Relaxed structures: Ga6AlSb7

One point defect at a time was put into Ga6AlSb7: Al-on-Ga antisite (site 2 of 2); Sb vacancy (site 3 of 3). The perfect cell has 28 atoms. Its lattice was held, and the atoms relaxed.

Ga6AlSb7 (R3), relaxed in r2SCAN (VASP):
{"group": "R3", "cell": {"a": 11.487, "c": 10.63}, "sites": [["Al", "3a", 0, 0, 0.8571], ["Ga", "9b", 0.0472, 0.8092, 0.5234], ["Ga", "9b", 0.1428, 0.4288, 0.8576], ["Sb", "3a", 0, 0, 0.1083], ["Sb", "9b", 0.048, 0.8088, 0.7732], ["Sb", "9b", 0.1426, 0.4286, 0.1073]]}

Ga6AlSb7 (R3), relaxed in PBEsol (VASP):
{"group": "R3", "cell": {"a": 11.448, "c": 10.591}, "sites": [["Al", "3a", 0, 0, 0.857], ["Ga", "9b", 0.0473, 0.8093, 0.5233], ["Ga", "9b", 0.1428, 0.4288, 0.8578], ["Sb", "3a", 0, 0, 0.1086], ["Sb", "9b", 0.0482, 0.8086, 0.773], ["Sb", "9b", 0.1426, 0.4285, 0.1075]]}

Ga6AlSb7 (R3), relaxed in SCAN+rVV10 (VASP):
{"group": "R3", "cell": {"a": 11.434, "c": 10.575}, "sites": [["Al", "3a", 0, 0, 0.8569], ["Ga", "9b", 0.0464, 0.8081, 0.5234], ["Ga", "9b", 0.1421, 0.4297, 0.8575], ["Sb", "3a", 0, 0, 0.1084], ["Sb", "9b", 0.049, 0.809, 0.7733], ["Sb", "9b", 0.1426, 0.4295, 0.1073]]}

A neutral Al-on-Ga antisite (site 2 of 2) in Ga6AlSb7 (R3), 28-atom cell, relaxed in r2SCAN (VASP):
28
Lattice="5.7433 -3.3159 7.0866 -5.7433 -3.3159 7.0866 0 -6.6318 -7.0866" pbc="T T T"
Sb 0 -6.63 -5.934
Ga 1.642 -8.532 -1.522
Al -2.465 -7.103 -1.523
Ga 0.827 -4.259 -1.525
Sb 1.649 -8.534 1.133
Sb -2.472 -7.11 1.144
Sb 0.823 -4.254 1.129
Ga -3.283 -9.479 2.035
Ga 4.105 -8.049 2.029
Al 0.001 -6.632 2.027
Ga -0.818 -2.369 2.027
Sb 0.81 -10.886 4.671
Sb -3.284 -9.477 4.687
Sb 4.107 -8.039 4.682
Sb 0.003 -6.635 4.695
Sb -4.093 -5.213 4.677
Sb 3.272 -3.794 4.675
Sb -0.815 -2.377 4.681
Ga -0.827 -8.998 5.572
Ga 2.461 -6.155 5.575
Ga -1.636 -4.742 5.57
Sb -0.823 -8.999 8.226
Sb 2.465 -6.16 8.229
Sb -1.641 -4.735 8.224
Ga 1.637 -8.527 9.11
Ga -2.463 -7.102 9.106
Ga 0.821 -4.266 9.103
Al -0.003 -6.632 12.655

A neutral Al-on-Ga antisite (site 2 of 2) in Ga6AlSb7 (R3), 28-atom cell, relaxed in PBEsol (VASP):
28
Lattice="5.7239 -3.3047 7.0607 -5.7239 -3.3047 7.0607 0 -6.6093 -7.0607" pbc="T T T"
Sb 0 -6.608 -5.909
Ga 1.638 -8.503 -1.517
Al -2.456 -7.079 -1.518
Ga 0.824 -4.244 -1.522
Sb 1.647 -8.508 1.127
Sb -2.467 -7.088 1.142
Sb 0.821 -4.236 1.122
Ga -3.273 -9.448 2.029
Ga 4.092 -8.021 2.022
Al 0.002 -6.609 2.019
Ga -0.815 -2.36 2.021
Sb 0.804 -10.847 4.651
Sb -3.273 -9.445 4.671
Sb 4.093 -8.008 4.665
Sb 0.003 -6.613 4.682
Sb -4.075 -5.197 4.658
Sb 3.258 -3.782 4.656
Sb -0.81 -2.372 4.664
Ga -0.825 -8.967 5.553
Ga 2.452 -6.135 5.556
Ga -1.629 -4.726 5.551
Sb -0.82 -8.969 8.196
Sb 2.457 -6.139 8.2
Sb -1.636 -4.719 8.194
Ga 1.632 -8.498 9.077
Ga -2.455 -7.079 9.071
Ga 0.817 -4.251 9.068
Al -0.003 -6.611 12.609

A neutral Sb vacancy (site 3 of 3) in Ga6AlSb7 (R3), 28-atom cell, spin-polarized, relaxed in r2SCAN (VASP):
{"group": "R3", "cell": {"a": 11.487, "c": 21.26}, "sites": [["Al", "3a", 0, 0, 0.4282], ["Al", "3a", 0, 0, 0.9471], ["Ga", "9b", 0.0413, 0.83, 0.0888], ["Ga", "9b", 0.0461, 0.8078, 0.5935], ["Ga", "9b", 0.1415, 0.43, 0.9291], ["Ga", "9b", 0.1465, 0.4315, 0.4298], ["Sb", "3a", 0, 0, 0.5531], ["Sb", "9b", 0.0452, 0.8121, 0.2167], ["Sb", "9b", 0.0499, 0.8074, 0.7193], ["Sb", "9b", 0.1396, 0.4222, 0.0545], ["Sb", "9b", 0.1471, 0.4339, 0.5574]]}

A neutral Sb vacancy (site 3 of 3) in Ga6AlSb7 (R3), 28-atom cell, spin-polarized, relaxed in PBEsol (VASP):
{"group": "R3", "cell": {"a": 11.448, "c": 21.182}, "sites": [["Al", "3a", 0, 0, 0.4275], ["Al", "3a", 0, 0, 0.9652], ["Ga", "9b", 0.0398, 0.8326, 0.0857], ["Ga", "9b", 0.0476, 0.8074, 0.5916], ["Ga", "9b", 0.1397, 0.429, 0.9283], ["Ga", "9b", 0.148, 0.4337, 0.4314], ["Sb", "3a", 0, 0, 0.5524], ["Sb", "9b", 0.0443, 0.8127, 0.2146], ["Sb", "9b", 0.0491, 0.8069, 0.7179], ["Sb", "9b", 0.1378, 0.4211, 0.0543], ["Sb", "9b", 0.1532, 0.4421, 0.5598]]}
